Relaxed structures: ScPd2Ni

In ScPd2Ni, the spins of the Ni atoms were started parallel, alternating in sign from one plane of Ni to the next, or absent. The atoms, the lattice and the sizes of the moments relaxed in each state.

ScPd2Ni (P4/mmm), spins ferromagnetic, relaxed in PBEsol (VASP):
{"group": "P4/mmm", "cell": {"a": 3.905, "c": 3.764}, "sites": [["Ni", "1c", 0.5, 0.5, 0], ["Pd", "2e", 0, 0.5, 0.5], ["Sc", "1a", 0, 0, 0]]}

ScPd2Ni (P4/mmm), spins alternating (001) planes, relaxed in PBEsol (VASP):
{"group": "P4/mmm", "cell": {"a": 3.906, "c": 3.763}, "sites": [["Ni", "1c", 0.5, 0.5, 0], ["Pd", "2e", 0, 0.5, 0.5], ["Sc", "1a", 0, 0, 0]]}

ScPd2Ni (P4/mmm), spins alternating (100) planes, relaxed in PBEsol (VASP):
{"group": "P4/mmm", "cell": {"a": 3.906, "c": 3.762}, "sites": [["Ni", "1c", 0.5, 0.5, 0], ["Pd", "2e", 0, 0.5, 0.5], ["Sc", "1a", 0, 0, 0]]}

ScPd2Ni (P4/mmm), spins alternating (110) planes, relaxed in PBEsol (VASP):
{"group": "P4/mmm", "cell": {"a": 3.902, "c": 3.769}, "sites": [["Ni", "1c", 0.5, 0.5, 0], ["Pd", "2e", 0, 0.5, 0.5], ["Sc", "1a", 0, 0, 0]]}

ScPd2Ni (P4/mmm), no spin, relaxed in PBEsol (VASP):
{"group": "P4/mmm", "cell": {"a": 3.906, "c": 3.763}, "sites": [["Ni", "1c", 0.5, 0.5, 0], ["Pd", "2e", 0, 0.5, 0.5], ["Sc", "1a", 0, 0, 0]]}
